Relaxed structures: Si4CGe3

One point defect at a time was put into Si4CGe3: C vacancy; Si vacancy (next to 4 Ge); Ge vacancy (site 1 of 2). The perfect cell has 64 atoms. Its lattice was held, and the atoms relaxed.

A neutral C vacancy in Si4CGe3 (P-4m2), 64-atom cell, relaxed in r2SCAN:
{"group": "I-42m", "cell": {"a": 10.467, "c": 21.155}, "sites": [["C", "2b", 0, 0, 0.5], ["C", "4c", 0, 0.5, 0], ["C", "8i", 0.2386, 0.2386, 0.4989], ["Ge", "4d", 0, 0.5, 0.25], ["Ge", "4e", 0, 0, 0.2493], ["Ge", "8i", 0.2484, 0.2484, 0.752], ["Ge", "16j", 0.0022, 0.2492, 0.6152], ["Ge", "16j", 0.0042, 0.2492, 0.1121], ["Si", "8i", 0.1206, 0.1206, 0.5454], ["Si", "8i", 0.1225, 0.1225, 0.8211], ["Si", "8i", 0.1249, 0.1249, 0.3179], ["Si", "8i", 0.1449, 0.1449, 0.041], ["Si", "16j", 0.1212, 0.375, 0.4525], ["Si", "16j", 0.1254, 0.3739, 0.1828]]}

A neutral C vacancy in Si4CGe3 (P-4m2), 64-atom cell, relaxed in PBEsol:
{"group": "I-42m", "cell": {"a": 10.44, "c": 21.123}, "sites": [["C", "2b", 0, 0, 0.5], ["C", "4c", 0, 0.5, 0], ["C", "8i", 0.2395, 0.2395, 0.4979], ["Ge", "4d", 0, 0.5, 0.25], ["Ge", "4e", 0, 0, 0.249], ["Ge", "8i", 0.2482, 0.2482, 0.7526], ["Ge", "16j", 0.0028, 0.2497, 0.6149], ["Ge", "16j", 0.006, 0.2476, 0.1109], ["Si", "8i", 0.1217, 0.1217, 0.5441], ["Si", "8i", 0.1224, 0.1224, 0.8222], ["Si", "8i", 0.1246, 0.1246, 0.3184], ["Si", "8i", 0.1391, 0.1391, 0.036], ["Si", "16j", 0.1215, 0.3752, 0.4534], ["Si", "16j", 0.1249, 0.3727, 0.1825]]}

A neutral Si vacancy (next to 4 Ge) in Si4CGe3 (P-4m2), 64-atom cell, relaxed in r2SCAN:
{"group": "Fmm2", "cell": {"a": 14.802, "b": 14.802, "c": 21.155}, "sites": [["C", "8d", 0.124, 0, 0.6242], ["C", "8d", 0.128, 0, 0.1272], ["C", "16e", 0.1245, 0.2489, 0.124], ["Ge", "8c", 0, 0.096, 0.012], ["Ge", "8c", 0, 0.1257, 0.2403], ["Ge", "8c", 0, 0.1271, 0.7369], ["Ge", "8c", 0, 0.1317, 0.5092], ["Ge", "8d", 0.0951, 0, 0.8745], ["Ge", "8d", 0.1324, 0, 0.3756], ["Ge", "16e", 0.1241, 0.2474, 0.8757], ["Ge", "16e", 0.2479, 0.1239, 0.0102], ["Ge", "16e", 0.2492, 0.125, 0.7401], ["Si", "4a", 0, 0, 0.1731], ["Si", "4a", 0, 0, 0.4426], ["Si", "4a", 0, 0, 0.6704], ["Si", "8b", 0.25, 0.25, 0.1709], ["Si", "8b", 0.25, 0.25, 0.4432], ["Si", "8c", 0, 0.2331, 0.9445], ["Si", "8c", 0, 0.2488, 0.1696], ["Si", "8d", 0.2331, 0, 0.9416], ["Si", "8d", 0.2495, 0, 0.6721], ["Si", "16e", 0.1226, 0.1236, 0.8063], ["Si", "16e", 0.1245, 0.122, 0.0798], ["Si", "16e", 0.1252, 0.1249, 0.5776], ["Si", "16e", 0.1254, 0.126, 0.308]]}

A neutral Si vacancy (next to 4 Ge) in Si4CGe3 (P-4m2), 64-atom cell, relaxed in PBEsol:
{"group": "Fmm2", "cell": {"a": 14.764, "b": 14.764, "c": 21.123}, "sites": [["C", "8d", 0.1241, 0, 0.6241], ["C", "8d", 0.1272, 0, 0.1267], ["C", "16e", 0.1243, 0.249, 0.1239], ["Ge", "8c", 0, 0.0945, 0.0104], ["Ge", "8c", 0, 0.1255, 0.2395], ["Ge", "8c", 0, 0.127, 0.737], ["Ge", "8c", 0, 0.1318, 0.5095], ["Ge", "8d", 0.0932, 0, 0.8773], ["Ge", "8d", 0.1328, 0, 0.3758], ["Ge", "16e", 0.1239, 0.2472, 0.8756], ["Ge", "16e", 0.2479, 0.1239, 0.0108], ["Ge", "16e", 0.2489, 0.1249, 0.7395], ["Si", "4a", 0, 0, 0.1715], ["Si", "4a", 0, 0, 0.4428], ["Si", "4a", 0, 0, 0.6697], ["Si", "8b", 0.25, 0.25, 0.1697], ["Si", "8b", 0.25, 0.25, 0.4435], ["Si", "8c", 0, 0.2329, 0.9449], ["Si", "8c", 0, 0.249, 0.1687], ["Si", "8d", 0.2329, 0, 0.942], ["Si", "8d", 0.2496, 0, 0.6708], ["Si", "16e", 0.1227, 0.1221, 0.8068], ["Si", "16e", 0.1235, 0.1223, 0.0802], ["Si", "16e", 0.1251, 0.1249, 0.5786], ["Si", "16e", 0.1254, 0.126, 0.3076]]}

A neutral Ge vacancy (site 1 of 2) in Si4CGe3 (P-4m2), 64-atom cell, relaxed in r2SCAN:
{"group": "Fmm2", "cell": {"a": 14.802, "b": 14.802, "c": 21.155}, "sites": [["C", "16e", 0.1206, 0.1268, 0.2505], ["C", "16e", 0.1247, 0.1256, 0.7482], ["Ge", "4a", 0, 0, 0.3652], ["Ge", "4a", 0, 0, 0.6344], ["Ge", "4a", 0, 0, 0.8639], ["Ge", "8b", 0.25, 0.25, 0.1363], ["Ge", "8b", 0.25, 0.25, 0.3649], ["Ge", "8c", 0, 0.2328, 0.1327], ["Ge", "8c", 0, 0.2482, 0.8657], ["Ge", "8d", 0.2346, 0, 0.138], ["Ge", "8d", 0.248, 0, 0.3621], ["Ge", "16e", 0.1235, 0.1219, 0.0003], ["Ge", "16e", 0.1262, 0.1252, 0.5008], ["Si", "8c", 0, 0.0898, 0.0678], ["Si", "8c", 0, 0.1245, 0.7953], ["Si", "8c", 0, 0.127, 0.2983], ["Si", "8c", 0, 0.1323, 0.5677], ["Si", "8d", 0.1003, 0, 0.2069], ["Si", "8d", 0.1252, 0, 0.4323], ["Si", "8d", 0.1279, 0, 0.9293], ["Si", "8d", 0.1295, 0, 0.7028], ["Si", "16e", 0.1231, 0.248, 0.2029], ["Si", "16e", 0.1246, 0.2486, 0.9332], ["Si", "16e", 0.2475, 0.1258, 0.295], ["Si", "16e", 0.248, 0.124, 0.0692]]}

A neutral Ge vacancy (site 1 of 2) in Si4CGe3 (P-4m2), 64-atom cell, relaxed in PBEsol:
{"group": "Fmm2", "cell": {"a": 14.764, "b": 14.764, "c": 21.123}, "sites": [["C", "16e", 0.1201, 0.1269, 0.25], ["C", "16e", 0.1249, 0.1255, 0.748], ["Ge", "4a", 0, 0, 0.3645], ["Ge", "4a", 0, 0, 0.6349], ["Ge", "4a", 0, 0, 0.8637], ["Ge", "8b", 0.25, 0.25, 0.1368], ["Ge", "8b", 0.25, 0.25, 0.3642], ["Ge", "8c", 0, 0.233, 0.1329], ["Ge", "8c", 0, 0.2479, 0.8651], ["Ge", "8d", 0.2336, 0, 0.1389], ["Ge", "8d", 0.2484, 0, 0.3613], ["Ge", "16e", 0.1219, 0.1218, 0.0014], ["Ge", "16e", 0.1265, 0.1251, 0.5006], ["Si", "8c", 0, 0.0879, 0.0713], ["Si", "8c", 0, 0.1242, 0.7941], ["Si", "8c", 0, 0.1271, 0.2972], ["Si", "8c", 0, 0.1322, 0.5678], ["Si", "8d", 0.0978, 0, 0.2065], ["Si", "8d", 0.1255, 0, 0.4317], ["Si", "8d", 0.1277, 0, 0.9296], ["Si", "8d", 0.1299, 0, 0.7036], ["Si", "16e", 0.1229, 0.2486, 0.2037], ["Si", "16e", 0.1246, 0.248, 0.9331], ["Si", "16e", 0.247, 0.1258, 0.2934], ["Si", "16e", 0.2478, 0.1238, 0.0696]]}
